Relaxed structures: Rh2NiSn

In Rh2NiSn, one Rh atom in 16 was replaced by Co, Pd or Ag. All runs used one cell of 32 atoms, in which the atoms and the lattice relaxed.

Co substituting for Rh in Rh2NiSn (Fm-3m), 1 in 16, spin-polarized, relaxed in PBEsol:
{"group": "F-43m", "cell": {"a": 12.189}, "sites": [["Co", "4a", 0, 0, 0], ["Ni", "16e", 0.122, 0.122, 0.122], ["Ni", "16e", 0.1249, 0.1249, 0.6249], ["Rh", "4b", 0, 0, 0.5], ["Rh", "4c", 0.25, 0.25, 0.25], ["Rh", "4d", 0.25, 0.25, 0.75], ["Rh", "24f", 0, 0, 0.2491], ["Rh", "24g", 0, 0.25, 0.75], ["Sn", "16e", 0.1241, 0.1241, 0.8759], ["Sn", "16e", 0.1252, 0.1252, 0.3748]]}

Co substituting for Rh in Rh2NiSn (Fm-3m), 1 in 16, spin-polarized, relaxed in r2SCAN (doubtful):
{"group": "F-43m", "cell": {"a": 12.272}, "sites": [["Co", "4a", 0, 0, 0], ["Ni", "16e", 0.1211, 0.1211, 0.1211], ["Ni", "16e", 0.1248, 0.1248, 0.6248], ["Rh", "4b", 0, 0, 0.5], ["Rh", "4c", 0.25, 0.25, 0.25], ["Rh", "4d", 0.25, 0.25, 0.75], ["Rh", "24f", 0, 0, 0.2499], ["Rh", "24g", 0.0001, 0.25, 0.25], ["Sn", "16e", 0.1245, 0.1245, 0.8755], ["Sn", "16e", 0.1255, 0.1255, 0.3745]]}

Pd substituting for Rh in Rh2NiSn (Fm-3m), 1 in 16, spin-polarized, relaxed in PBEsol:
{"group": "F-43m", "cell": {"a": 12.224}, "sites": [["Ni", "16e", 0.1251, 0.1251, 0.6251], ["Ni", "16e", 0.1254, 0.1254, 0.1254], ["Pd", "4a", 0, 0, 0], ["Rh", "4b", 0, 0, 0.5], ["Rh", "4c", 0.25, 0.25, 0.25], ["Rh", "4d", 0.25, 0.25, 0.75], ["Rh", "24f", 0, 0, 0.2508], ["Rh", "24g", 0.0002, 0.25, 0.75], ["Sn", "16e", 0.1251, 0.1251, 0.3749], ["Sn", "16e", 0.1253, 0.1253, 0.8747]]}

Pd substituting for Rh in Rh2NiSn (Fm-3m), 1 in 16, spin-polarized, relaxed in r2SCAN (doubtful):
{"group": "F-43m", "cell": {"a": 12.3}, "sites": [["Ni", "16e", 0.1248, 0.1248, 0.6248], ["Ni", "16e", 0.125, 0.125, 0.125], ["Pd", "4a", 0, 0, 0], ["Rh", "4b", 0, 0, 0.5], ["Rh", "4c", 0.25, 0.25, 0.25], ["Rh", "4d", 0.25, 0.25, 0.75], ["Rh", "24f", 0, 0, 0.2512], ["Rh", "24g", 0.0003, 0.25, 0.75], ["Sn", "16e", 0.1252, 0.1252, 0.8748], ["Sn", "16e", 0.1254, 0.1254, 0.3746]]}

Ag substituting for Rh in Rh2NiSn (Fm-3m), 1 in 16, spin-polarized, relaxed in PBEsol:
{"group": "F-43m", "cell": {"a": 12.241}, "sites": [["Ag", "4a", 0, 0, 0], ["Ni", "16e", 0.1247, 0.1247, 0.6247], ["Ni", "16e", 0.1256, 0.1256, 0.1256], ["Rh", "4b", 0, 0, 0.5], ["Rh", "4c", 0.25, 0.25, 0.25], ["Rh", "4d", 0.25, 0.25, 0.75], ["Rh", "24f", 0, 0, 0.2493], ["Rh", "24g", 0.0008, 0.25, 0.25], ["Sn", "16e", 0.1248, 0.1248, 0.3752], ["Sn", "16e", 0.1275, 0.1275, 0.8725]]}

Ag substituting for Rh in Rh2NiSn (Fm-3m), 1 in 16, spin-polarized, relaxed in r2SCAN (doubtful):
{"group": "F-43m", "cell": {"a": 12.319}, "sites": [["Ag", "4a", 0, 0, 0], ["Ni", "16e", 0.1243, 0.1243, 0.6243], ["Ni", "16e", 0.1252, 0.1252, 0.1252], ["Rh", "4b", 0, 0, 0.5], ["Rh", "4c", 0.25, 0.25, 0.25], ["Rh", "4d", 0.25, 0.25, 0.75], ["Rh", "24f", 0, 0, 0.2494], ["Rh", "24g", 0.0006, 0.25, 0.25], ["Sn", "16e", 0.1252, 0.1252, 0.3748], ["Sn", "16e", 0.1275, 0.1275, 0.8725]]}
